Relaxed structures: ZrTiSe4

In ZrTiSe4, one Ti atom in 4 was replaced by Ce or Gd. All runs used one cell of 24 atoms, in which the atoms and the lattice relaxed.

ZrTiSe4 (P2/m), relaxed in rVV10 (our DFT code):
{"group": "P2/m", "cell": {"a": 6.11, "b": 3.706, "c": 6.426, "beta": 90.09}, "sites": [["Se", "2m", 0.2531, 0, 0.3453], ["Se", "2n", 0.2619, 0.5, 0.8218], ["Ti", "1f", 0, 0.5, 0.5], ["Zr", "1a", 0, 0, 0]]}

ZrTiSe4 (P2/m), relaxed in rev-vdW-DF2 (CP2K):
{"group": "P2/m", "cell": {"a": 6.12, "b": 3.658, "c": 6.344, "beta": 90.07}, "sites": [["Se", "2m", 0.2528, 0, 0.3451], ["Se", "2n", 0.2613, 0.5, 0.8219], ["Ti", "1f", 0, 0.5, 0.5], ["Zr", "1a", 0, 0, 0]]}

Ce substituting for Ti in ZrTiSe4 (P2/m), 1 in 4, relaxed in rVV10 (our DFT code):
{"group": "C2/m", "cell": {"a": 12.232, "b": 15.183, "c": 8.978, "beta": 132.85}, "sites": [["Ce", "2c", 0, 0, 0.5], ["Se", "4i", 0.1903, 0.5, 0.1427], ["Se", "4i", 0.2118, 0, 0.1828], ["Se", "8j", 0.0417, 0.1381, 0.3272], ["Se", "8j", 0.0497, 0.3766, 0.3487], ["Se", "8j", 0.2117, 0.2516, 0.1805], ["Ti", "2d", 0, 0.5, 0.5], ["Ti", "4h", 0, 0.255, 0.5], ["Zr", "8j", 0.2457, 0.3732, 0.9877]]}

Gd substituting for Ti in ZrTiSe4 (P2/m), 1 in 4, spin-polarized, relaxed in rVV10 (our DFT code):
{"group": "C2/m", "cell": {"a": 12.13, "b": 15.156, "c": 8.914, "beta": 132.65}, "sites": [["Gd", "2c", 0, 0, 0.5], ["Se", "4i", 0.1881, 0.5, 0.1439], ["Se", "4i", 0.2103, 0, 0.1815], ["Se", "8j", 0.0439, 0.1382, 0.3262], ["Se", "8j", 0.0497, 0.3763, 0.3488], ["Se", "8j", 0.2113, 0.2516, 0.1812], ["Ti", "2d", 0, 0.5, 0.5], ["Ti", "4h", 0, 0.2521, 0.5], ["Zr", "8j", 0.2482, 0.3743, 0.9946]]}
